Relaxed structures: U3As4

In U3As4, one U atom in 12 was replaced by Y, Nb or Hf. All runs used one cell of 28 atoms, in which the atoms and the lattice relaxed.

U3As4 (I-43d), spin-polarized, relaxed in r2SCAN:
{"group": "I-43d", "cell": {"a": 8.606}, "sites": [["As", "16c", 0.0793, 0.0793, 0.0793], ["U", "12a", 0, 0.25, 0.375]]}

Y substituting for U in U3As4 (I-43d), 1 in 12, spin-polarized, relaxed in PBEsol:
{"group": "P-4", "cell": {"a": 8.372, "c": 8.377}, "sites": [["As", "4h", 0.0788, 0.3294, 0.4544], ["As", "4h", 0.0804, 0.1709, 0.7958], ["As", "4h", 0.167, 0.5778, 0.0443], ["As", "4h", 0.3269, 0.5808, 0.7016], ["U", "1b", 0, 0, 0.5], ["U", "2g", 0, 0.5, 0.7486], ["U", "4h", 0.1264, 0.2487, 0.1257], ["U", "4h", 0.2504, 0.6241, 0.3714], ["Y", "1c", 0.5, 0.5, 0]]}

Y substituting for U in U3As4 (I-43d), 1 in 12, spin-polarized, relaxed in r2SCAN:
{"group": "P-4", "cell": {"a": 8.625, "c": 8.55}, "sites": [["As", "4h", 0.0776, 0.3292, 0.4523], ["As", "4h", 0.0795, 0.1713, 0.7982], ["As", "4h", 0.1695, 0.5782, 0.0467], ["As", "4h", 0.3272, 0.5811, 0.6988], ["U", "1b", 0, 0, 0.5], ["U", "2g", 0, 0.5, 0.7478], ["U", "4h", 0.1262, 0.2496, 0.1256], ["U", "4h", 0.2516, 0.6253, 0.3715], ["Y", "1c", 0.5, 0.5, 0]]}

Nb substituting for U in U3As4 (I-43d), 1 in 12, spin-polarized, relaxed in PBEsol:
{"group": "P-4", "cell": {"a": 8.322, "c": 8.303}, "sites": [["As", "4h", 0.0791, 0.1699, 0.7957], ["As", "4h", 0.0795, 0.3299, 0.4536], ["As", "4h", 0.1801, 0.5751, 0.0416], ["As", "4h", 0.3329, 0.5778, 0.7167], ["Nb", "1c", 0.5, 0.5, 0], ["U", "1b", 0, 0, 0.5], ["U", "2g", 0, 0.5, 0.7482], ["U", "4h", 0.1253, 0.2529, 0.1233], ["U", "4h", 0.2522, 0.624, 0.3749]]}

Hf substituting for U in U3As4 (I-43d), 1 in 12, spin-polarized, relaxed in PBEsol:
{"group": "P-4", "cell": {"a": 8.337, "c": 8.339}, "sites": [["As", "4h", 0.079, 0.33, 0.4543], ["As", "4h", 0.0793, 0.1707, 0.7959], ["As", "4h", 0.1768, 0.5765, 0.0425], ["As", "4h", 0.3302, 0.5791, 0.7105], ["Hf", "1c", 0.5, 0.5, 0], ["U", "1b", 0, 0, 0.5], ["U", "2g", 0, 0.5, 0.7487], ["U", "4h", 0.1242, 0.2519, 0.1247], ["U", "4h", 0.2519, 0.6241, 0.3739]]}
